Relaxed structures: Y3Sc3IrTe2

One point defect at a time was put into Y3Sc3IrTe2: Sc vacancy; Ir interstitial; N interstitial. The perfect cell has 27 atoms. Its lattice was held, and the atoms relaxed.

Y3Sc3IrTe2 (P31m), relaxed in r2SCAN:
{"group": "P31m", "cell": {"a": 7.985, "c": 4.002}, "sites": [["Ir", "1a", 0, 0, 0.0001], ["Sc", "3c", 0, 0.7702, 0.4999], ["Te", "2b", "1/3", "2/3", 0.5001], ["Y", "3c", 0, 0.3896, 0]]}

Y3Sc3IrTe2 (P31m), relaxed in PBEsol:
{"group": "P31m", "cell": {"a": 7.892, "c": 3.928}, "sites": [["Ir", "1a", 0, 0, 0], ["Sc", "3c", 0, 0.7663, 0.5001], ["Te", "2b", "1/3", "2/3", 0.4999], ["Y", "3c", 0, 0.3928, 0]]}

A neutral Sc vacancy in Y3Sc3IrTe2 (P31m), 27-atom cell, relaxed in r2SCAN:
26
Lattice="-3.9926 6.9154 4.0021 -3.9926 -6.9154 4.0021 7.9852 0 4.0021" pbc="T T T"
Sc 0.875 -1.599 2.014
Sc 0.875 1.599 2.014
Sc -1.855 0 2.264
Y -1.62 -2.774 3.988
Ir 0.258 0 4.026
Y 3.188 0 4.01
Y -1.62 2.774 3.988
Sc -1.844 0 5.731
Te -0.074 -4.565 6.037
Te 3.937 -2.39 6.005
Te -4.026 -2.322 5.974
Sc 0.895 -1.625 6.019
Sc 0.895 1.625 6.019
Te -4.026 2.322 5.974
Te 3.937 2.39 6.005
Te -0.074 4.565 6.037
Ir 0.143 0 7.938
Y 2.408 -4.458 8.007
Y -1.596 -2.45 8.016
Ir -7.755 0 8.035
Y -4.831 0 8.017
Y 3.12 0 7.982
Y -1.596 2.45 8.016
Y 2.408 4.458 8.007
Sc 0.931 -1.538 9.981
Sc 0.931 1.538 9.981

A neutral Sc vacancy in Y3Sc3IrTe2 (P31m), 27-atom cell, relaxed in PBEsol:
26
Lattice="-3.946 6.8347 3.9278 -3.946 -6.8347 3.9278 7.892 0 3.9278" pbc="T T T"
Sc 0.914 -1.581 1.952
Sc 0.914 1.581 1.952
Sc -1.844 0 2.177
Y -1.576 -2.731 3.909
Y 3.175 0 3.935
Y -1.576 2.731 3.909
Ir 0.134 0 3.951
Sc -1.849 0 5.679
Te -0.072 -4.504 5.929
Te -3.967 -2.299 5.854
Te 3.915 -2.336 5.894
Sc 0.922 -1.594 5.949
Sc 0.922 1.594 5.949
Te -3.967 2.299 5.854
Te 3.915 2.336 5.894
Te -0.072 4.504 5.929
Y 2.383 -4.356 7.836
Ir -0.007 0 7.813
Y 3.112 0 7.834
Y 2.383 4.356 7.836
Y -1.594 -2.497 7.889
Ir -7.749 0 7.875
Y -4.753 0 7.865
Y -1.594 2.497 7.889
Sc 0.941 -1.549 9.781
Sc 0.941 1.549 9.781

A neutral Ir interstitial in Y3Sc3IrTe2 (P31m), 27-atom cell, relaxed in r2SCAN:
28
Lattice="-3.9926 6.9154 4.0021 -3.9926 -6.9154 4.0021 7.9852 0 4.0021" pbc="T T T"
Sc 1.064 -1.75 2.428
Sc -1.847 -0.07 2.428
Y -1.551 -2.918 4.027
Y 3.468 0.009 4.008
Ir 6.75 0.186 4.04
Ir 0.298 0.284 3.978
Y -1.525 2.892 4.008
Ir -3.013 5.822 4.04
Sc -3.079 -5.564 5.626
Te 0.064 -4.692 5.875
Te -3.895 -2.406 5.875
Sc 0.966 -1.624 5.904
Sc -1.688 -0.091 5.904
Te 4.051 -2.379 6.037
Sc 1.072 1.625 5.995
Te -3.885 2.203 6.037
Te 4.008 2.328 6.033
Te 0.213 4.519 6.033
Y -1.569 -2.949 7.802
Y 2.313 -4.152 7.939
Y -4.552 -0.189 7.939
Y 3.177 -0.001 7.995
Ir 0.235 0.176 7.98
Y -1.389 2.635 7.995
Y 2.574 4.227 8.108
Sc 1.003 -1.745 9.66
Sc -1.812 -0.12 9.66
Sc 0.91 1.344 10.33

A neutral Ir interstitial in Y3Sc3IrTe2 (P31m), 27-atom cell, relaxed in PBEsol:
28
Lattice="-3.946 6.8347 3.9278 -3.946 -6.8347 3.9278 7.892 0 3.9278" pbc="T T T"
Sc 0.905 1.337 1.612
Sc 1.067 -1.747 2.407
Sc -1.847 -0.064 2.407
Y -1.54 -2.896 3.94
Y 3.44 0.016 3.933
Ir 0.281 0.257 3.935
Y -1.507 2.873 3.933
Ir 6.666 0.186 3.962
Ir -2.973 5.752 3.962
Te 0.068 -4.63 5.763
Te -3.845 -2.371 5.763
Sc 0.967 -1.625 5.803
Sc -1.692 -0.09 5.803
Te 4.012 -2.343 5.922
Sc 1.085 1.65 5.902
Te -3.836 2.189 5.922
Te 3.984 2.293 5.927
Te 0.193 4.482 5.927
Y -1.573 -2.954 7.67
Y 2.296 -4.083 7.787
Y -4.486 -0.168 7.787
Y 3.161 0.003 7.848
Ir 0.212 0.137 7.8
Y -1.379 2.624 7.848
Y 2.535 4.162 7.956
Sc 0.998 -1.743 9.453
Sc -1.81 -0.122 9.453
Sc 0.903 1.335 10.109

A neutral N interstitial in Y3Sc3IrTe2 (P31m), 27-atom cell, relaxed in r2SCAN:
28
Lattice="-3.9926 6.9154 4.0021 -3.9926 -6.9154 4.0021 7.9852 0 4.0021" pbc="T T T"
Sc -1.794 -0.021 2.012
Sc 0.961 1.57 2.01
Sc 0.98 -1.644 2.152
Ir -4.007 -6.84 4.02
Y -1.522 -2.733 4.006
Y 3.173 -0.022 4.006
Ir -0.112 0.249 4.015
Y -1.654 2.917 4.018
N -2.878 5.036 4.024
Te -3.926 -2.322 5.927
Te 4.019 2.266 5.927
Te 0.018 -4.663 5.99
Te 4.075 -2.321 5.991
Sc 0.936 -1.569 5.976
Sc -1.811 -0.04 5.973
Sc 0.986 1.576 5.972
Te -4.004 2.191 6.089
Te 0.151 4.59 6.088
Y 2.472 -4.23 7.972
Y -1.534 -2.707 7.968
Y -4.945 -0.181 8.032
Y 3.156 0.002 7.969
Ir -0.069 0.175 7.96
Y -1.514 2.677 8.022
Y 2.675 4.219 8.032
Sc 0.975 -1.636 9.893
Sc -1.769 -0.04 10.021
Sc 0.965 1.538 10.024
